Crystal record: Nb5Ag3 (C2/m)

This crystal was derived from Mo5Ag3 (C2/m; itself made from Mo by substitution) by replacing Mo by Nb.

Structure relaxed by r2SCAN in the program VASP. Also run on that structure: LDA (GPAW). Relaxed separately: PBEsol (VASP) and the machine-learned potential PET-OMat-S.

Computing times, on virtual CPUs of a shared Intel Xeon server
Method | k-points | One run
r2SCAN (VASP) | 9×9×7 | not given
PBEsol (VASP) | 9×9×7 | not given
LDA (GPAW) | 9×9×7 | 4.4 min on 8 CPUs
LAK (VASP) | 9×9×7 | not given
PET-OMat-S | n/a | under 1 s on 1 CPU
One run is the wall time to compute the 8-atom cell from scratch, at fixed geometry with those k-points, plus any analysis of its bands, orbitals and charges, which differs between methods.

The density of states is a broadened average over interpolated bands, and can be 20% or more from the value at the Fermi level itself.

Property | Method and value
Formation energy (eV/atom) | r2SCAN gives 0.327, PBEsol gives 0.293, PET-OMat-S gives 0.305
Volume per atom (Å³) | r2SCAN gives 17.79, PBEsol gives 17.25, PET-OMat-S gives 18.20
Bulk modulus (GPa) | PET-OMat-S gives 137
Density of states at E_F (states/eV per atom) | r2SCAN gives 0.80, PBEsol gives 0.85, LDA gives 0.87

It has no band gap in r2SCAN, and the states at the Fermi level are mainly Nb d.

At 0 K, PET-OMat-S finds no imaginary vibration in a supercell of 64 atoms. In r2SCAN it is unstable against its elements.

The crystal is monoclinic, C2/m (No. 12), with a = 10.185 Å, b = 4.736 Å, c = 6.459 Å, β = 114.0°. Its sites are Nb 4i (0.4762, 0, 0.230), 4i (0.7484, 0, 0.132), 2c (0, 0, 1/2); Ag 2a (0, 0, 0), 4i (0.2503, 0, 0.388).